Crystal record: HfCo2B2 (I4/mmm)

This crystal was derived from NbCo2B2 (I4/mmm) by replacing Nb by Hf.

Method
r2SCAN: meta-GGA DFT (our DFT code), gave the structure
PBEsol: plane-wave DFT (our DFT code), relaxed for itself

Computing times, on virtual CPUs of a shared Intel Xeon server
Method | k-points | One run
r2SCAN (our DFT code) | 11×11×11 | 60 s on 1 CPU
PBEsol (our DFT code) | 11×11×11 | 36 s on 1 CPU
r2SCAN+rVV10 (our DFT code) | 11×11×11 | 26 s on 1 CPU
HSE06 (our DFT code) | 9×9×9 | 58 s on 4 CPUs
RPA@r2SCAN (VASP) | n/a | not given
One run is the wall time to compute the 5-atom cell from scratch, at fixed geometry with those k-points, plus any analysis of its bands, orbitals and charges, which differs between methods. The RPA's time for a cell covers about twenty starts of its program, on the primitive cell and several k-meshes, which count as one run.

The properties listed below are for a state with no moment on Co. The plasma energy is the unscreened one, from the bands' slopes on the Fermi surface, which was sampled on a fine grid of its own, and not on the k-mesh. It is not the plasmon's energy, which is shifted by transitions between bands. Among metals that have been measured, Drude fits to optical data mostly come within 10% of such values for simple and noble metals. They are up to about 40% lower for transition metals and their compounds, and lower still for strongly correlated ones. The mean over directions is a root mean square, and can be far from the value in any one direction: here the values in the basal plane and along c differ by a factor of up to 1.6. Spin-orbit coupling can matter with Hf: in tests on metals with 5d elements, it lowered the plasma energy by 5% typically and 17% at most. The resistivity is only the part that phonons cause in a perfect, ordered crystal, by the Boltzmann equation with harmonic phonons and no thermal expansion. In tests, half of 74 compounds measured 1.1 to 2 times r2SCAN's value, or 1.2 to 2.1 times PBEsol's, in part from their defects. A quarter measured more, carbides often several times as much, and a few about a third less than was computed. Spin-orbit coupling is left out, and can matter with Hf: in tests with Ta, W, Re, Ir and Pt, leaving it out put the resistivity 4 to 36% low. The mean over directions is the inverse of the mean conductivity, and is near a polycrystal's value.

Structure
The crystal is tetragonal (I4/mmm). Its primitive cell in extended XYZ format, in Å:
5
Lattice="0 -3.4369 0 -3.4369 0 0 1.7184 -1.7184 -4.234" pbc="T T T"
B -1.718 -1.718 -0.986
B 0 -3.437 -3.248
Co -1.718 -3.437 -2.117
Co 0 -1.718 -2.117
Hf 0 0 0

Stability
At 0 K, r2SCAN finds no imaginary vibration in a supercell of 320 atoms. The RPA's numerical error is about 5 meV per atom in a crystal with a clear gap and 15 in one without, or at times three times that, so it doesn't resolve smaller differences. Its formation energies count from magnetic elements whose own energies can be 0.1 to 0.2 eV per atom off. In RPA@r2SCAN (VASP), at the r2SCAN geometry, this crystal's formation energy from the elements is −0.589 eV/atom.

Properties
Property | Method and value
Formation energy (eV/atom) | r2SCAN gives −0.641, PBEsol gives −0.754
Volume per atom (Å³) | r2SCAN gives 10.00, PBEsol gives 9.89
Resistivity from phonons at 300 K (mean over directions), in μΩ cm | r2SCAN gives 7.7, PBEsol gives 7.3
Drude plasma energy (mean over directions), in eV | r2SCAN gives 5.88, PBEsol gives 5.73

It has no band gap in r2SCAN. It has none in HSE06 either.